Relaxed structures: GaAl2N3

Films of GaAl2N3 with (10-10) faces were cut to different thicknesses. Each has the bulk's composition, and bare surfaces. Indices refer to the conventional cell of the ordered crystal (P31m). On the hexagonal axes of the simpler crystal in which Al and Ga aren't told apart, (10-10) is of the type {11-20}. The in-plane lattice was held at the bulk's, and all atoms relaxed.

The (10-10) surface of GaAl2N3 (P31m), 4.7 Å film, relaxed in r2SCAN (VASP):
12
Lattice="5.4237 0 0 0 5.0575 0 0 0 16.1341" pbc="T T F"
N 5.412 0.613 6.523
N 1.856 3.204 6.517
Ga 0.165 2.442 6.645
Al 1.646 4.976 6.68
Al 4.485 0.04 8.067
N 2.698 0.654 8.067
Al 2.723 2.565 8.067
N 4.479 3.202 8.067
Ga 0.165 2.442 9.489
Al 1.646 4.976 9.455
N 5.412 0.613 9.611
N 1.856 3.204 9.617

The (10-10) surface of GaAl2N3 (P31m), 4.7 Å film, relaxed in PBEsol (VASP):
12
Lattice="5.4284 0 0 0 5.0619 0 0 0 16.1341" pbc="T T F"
N 5.409 0.618 6.51
N 1.857 3.202 6.505
Ga 0.172 2.441 6.652
Al 1.644 4.98 6.678
Al 4.494 0.043 8.067
N 2.702 0.655 8.067
Al 2.723 2.571 8.067
N 4.487 3.204 8.067
Ga 0.172 2.441 9.482
Al 1.644 4.98 9.456
N 5.409 0.618 9.624
N 1.857 3.202 9.629

The (10-10) surface of GaAl2N3 (P31m), 9.4 Å film, relaxed in r2SCAN (VASP):
24
Lattice="5.4237 0 0 0 5.0575 0 0 0 20.8352" pbc="T T F"
N 0.006 0.611 6.548
N 1.844 3.201 6.514
Ga 0.165 2.435 6.678
Al 1.648 4.963 6.725
Al 4.49 0.018 8.03
Al 2.722 2.54 8.003
N 2.709 0.641 8.066
N 4.472 3.185 8.052
Al 1.805 0.01 9.642
N 5.412 0.565 9.634
Ga 0.003 2.533 9.65
N 1.843 3.169 9.579
Al 4.516 0.01 11.193
N 2.7 0.565 11.201
Ga 2.714 2.533 11.186
N 4.555 3.169 11.256
Al 1.779 0.018 12.805
N 5.42 0.641 12.769
Al 0.01 2.54 12.832
N 1.76 3.185 12.783
Al 4.36 4.963 14.111
Ga 2.877 2.435 14.157
N 2.718 0.611 14.287
N 4.555 3.201 14.321

The (10-10) surface of GaAl2N3 (P31m), 9.4 Å film, relaxed in PBEsol (VASP):
24
Lattice="5.4284 0 0 0 5.0619 0 0 0 20.8352" pbc="T T F"
N 5.428 0.615 6.532
N 1.845 3.198 6.503
Ga 0.172 2.433 6.686
Al 1.647 4.968 6.72
Al 4.498 0.021 8.027
Al 2.723 2.544 8.004
N 2.712 0.641 8.065
N 4.481 3.187 8.052
Al 1.805 0.011 9.641
N 5.417 0.572 9.633
Ga 0.002 2.534 9.649
N 1.84 3.169 9.585
Al 4.52 0.011 11.194
N 2.702 0.572 11.202
Ga 2.716 2.534 11.186
N 4.554 3.169 11.25
Al 1.784 0.021 12.808
N 5.427 0.641 12.771
Al 0.009 2.544 12.832
N 1.767 3.187 12.784
Ga 2.886 2.433 14.149
Al 4.361 4.968 14.116
N 2.714 0.615 14.303
N 4.559 3.198 14.332

The (10-10) surface of GaAl2N3 (P31m), 14.1 Å film, relaxed in r2SCAN (VASP):
36
Lattice="5.4237 0 0 0 5.0575 0 0 0 25.5363" pbc="T T F"
N 1.844 3.197 6.516
N 0.008 0.607 6.555
Ga 0.166 2.432 6.68
Al 1.65 4.96 6.729
Al 4.493 0.016 8.037
Al 2.722 2.537 8.006
N 2.71 0.639 8.072
N 4.472 3.183 8.052
Al 1.807 0.007 9.644
N 5.413 0.561 9.642
Ga 0.004 2.529 9.643
N 1.843 3.166 9.58
Al 4.522 0.008 11.212
N 2.709 0.565 11.207
Ga 2.71 2.532 11.195
N 4.543 3.171 11.243
Al 1.791 0.007 12.768
N 5.42 0.631 12.768
Al 0 2.528 12.768
N 1.76 3.17 12.768
Al 4.522 0.008 14.324
N 2.709 0.565 14.33
Ga 2.71 2.532 14.341
N 4.543 3.171 14.294
Al 1.807 0.007 15.892
N 5.413 0.561 15.894
Ga 0.004 2.529 15.894
N 1.843 3.166 15.956
Al 4.493 0.016 17.499
N 2.71 0.639 17.465
Al 2.722 2.537 17.53
N 4.472 3.183 17.484
Al 1.65 4.96 18.807
Ga 0.166 2.432 18.857
N 0.008 0.607 18.982
N 1.844 3.197 19.02

The (10-10) surface of GaAl2N3 (P31m), 14.1 Å film, relaxed in PBEsol (VASP):
36
Lattice="5.4284 0 0 0 5.0619 0 0 0 25.5363" pbc="T T F"
N 0.002 0.613 6.534
N 1.847 3.196 6.5
Ga 0.173 2.432 6.682
Al 1.649 4.965 6.72
Al 4.501 0.019 8.03
Al 2.723 2.542 8.002
N 4.481 3.185 8.048
N 2.715 0.639 8.066
Al 1.807 0.007 9.64
N 5.418 0.568 9.637
Ga 0.003 2.531 9.64
N 1.84 3.165 9.583
Al 4.525 0.008 11.209
N 2.711 0.571 11.204
Ga 2.711 2.532 11.193
N 4.543 3.169 11.235
Al 1.794 0.006 12.768
N 5.424 0.627 12.768
Al -0.001 2.529 12.768
N 1.768 3.168 12.768
Al 4.525 0.008 14.328
N 2.711 0.571 14.332
Ga 2.711 2.532 14.343
N 4.543 3.169 14.301
Al 1.807 0.007 15.896
N 5.418 0.568 15.899
Ga 0.003 2.531 15.897
N 1.84 3.165 15.953
Al 4.501 0.019 17.506
N 2.715 0.639 17.47
Al 2.723 2.542 17.534
N 4.481 3.185 17.489
Al 1.649 4.965 18.816
Ga 0.173 2.432 18.854
N 0.002 0.613 19.002
N 1.847 3.196 19.036
